Relaxed structures: Zn4SSe3

In Zn4SSe3, every Zn atom was replaced by Cd or Hg. Each began in the structure of Zn4SSe3, and the atoms and the lattice relaxed within its symmetry.

Zn4SSe3 (P-43m), relaxed in PBEsol+U (Quantum ESPRESSO):
{"group": "P-43m", "cell": {"a": 5.582}, "sites": [["S", "1a", 0, 0, 0], ["Se", "3c", 0, 0.5, 0.5], ["Zn", "4e", 0.2435, 0.2435, 0.7565]]}

Zn4SSe3 (P-43m), relaxed in MS0 (VASP):
{"group": "P-43m", "cell": {"a": 5.606}, "sites": [["S", "1a", 0, 0, 0], ["Se", "3c", 0, 0.5, 0.5], ["Zn", "4e", 0.2438, 0.2438, 0.7562]]}

Cd4SSe3 (P-43m), relaxed in PBEsol+U (Quantum ESPRESSO):
{"group": "P-43m", "cell": {"a": 6.025}, "sites": [["Cd", "4e", 0.2438, 0.2438, 0.7562], ["S", "1a", 0, 0, 0], ["Se", "3c", 0, 0.5, 0.5]]}

Cd4SSe3 (P-43m), relaxed in MS0 (VASP):
{"group": "P-43m", "cell": {"a": 6.08}, "sites": [["Cd", "4e", 0.2444, 0.2444, 0.7556], ["S", "1a", 0, 0, 0], ["Se", "3c", 0, 0.5, 0.5]]}

Hg4SSe3 (P-43m), relaxed in r2SCAN (VASP):
{"group": "P-43m", "cell": {"a": 6.129}, "sites": [["Hg", "4e", 0.2439, 0.2439, 0.7561], ["S", "1a", 0, 0, 0], ["Se", "3c", 0, 0.5, 0.5]]}

Hg4SSe3 (P-43m), relaxed in MS0 (VASP):
{"group": "P-43m", "cell": {"a": 6.101}, "sites": [["Hg", "4e", 0.2451, 0.2451, 0.7549], ["S", "1a", 0, 0, 0], ["Se", "3c", 0, 0.5, 0.5]]}
